Orthorhombic La3AsS2 from first principles

This crystal was built from Sc3AsS2 (Immm) by replacing Sc by La.

Structure relaxed by r2SCAN in our DFT code. Relaxed separately: the hybrid HSE06 (our DFT code), PBEsol (our DFT code) and the machine-learned potential SevenNet-0.

Computing times, on virtual CPUs of a shared AMD EPYC server
Method | k-points | One run
r2SCAN (our DFT code) | 10×10×10 | 2 min on 1 CPU
r2SCAN (VASP) | 10×10×10 | not given
PBEsol (our DFT code) | 10×10×10 | 79 s on 1 CPU
revTPSS (VASP) | 10×10×10 | not given
MS-PBEl (VASP) | 10×10×10 | not given
HSEsol (our DFT code) | 8×8×8 | 45 s on 8 CPUs
HSE06 (our DFT code) | 8×8×8 | 45 s on 8 CPUs
SevenNet-0 | n/a | under 1 s on 1 CPU
One run is the wall time to compute the 6-atom cell from scratch, at fixed geometry with those k-points, plus any analysis of its bands, orbitals and charges, which differs between methods.

The formation energy's elemental references include the S8 molecule. HSE06 tends to make a metal's bands too wide and its moments too large, so a GGA is often nearer to measurement. The density of states is a broadened average over interpolated bands, and can be 20% or more from the value at the Fermi level itself.

The crystal is orthorhombic (Immm). Its primitive cell in POSCAR format:
La3AsS2
1.0
-4.2487 0 0
0 5.9987 0
2.1244 -2.9993 -6.3462
S La As
2 3 1
Direct
0.3343 0.8343 0.6685
0.6657 0.1657 0.3315
0 0 0
0.6682 0.6682 0.3365
0.3318 0.3318 0.6635
0 0.5 0

Property | r2SCAN | HSE06 | PBEsol | SevenNet-0
Formation energy (eV/atom) | −2.275 | −2.203 | −2.031 | −2.001
Volume per atom (Å³) | 26.96 | 26.60 | 25.83 | 26.66
Bulk modulus (GPa) | n/a | 80 | 83 | 76
Density of states at E_F (states/eV per atom) | 0.44 | 0.36 | 0.45 | n/a
Shear modulus (GPa) | n/a | 46 | 44 | 28
Debye temperature from elasticity (K) | n/a | 312 | 306 | 246
Highest phonon at Γ (cm⁻¹) | 237 | 241 | 246 | 233

It has no band gap in r2SCAN, and the states at the Fermi level are mainly La d. It has none in HSEsol or HSE06 either.

At 0 K, r2SCAN finds no imaginary vibration at the zone centre.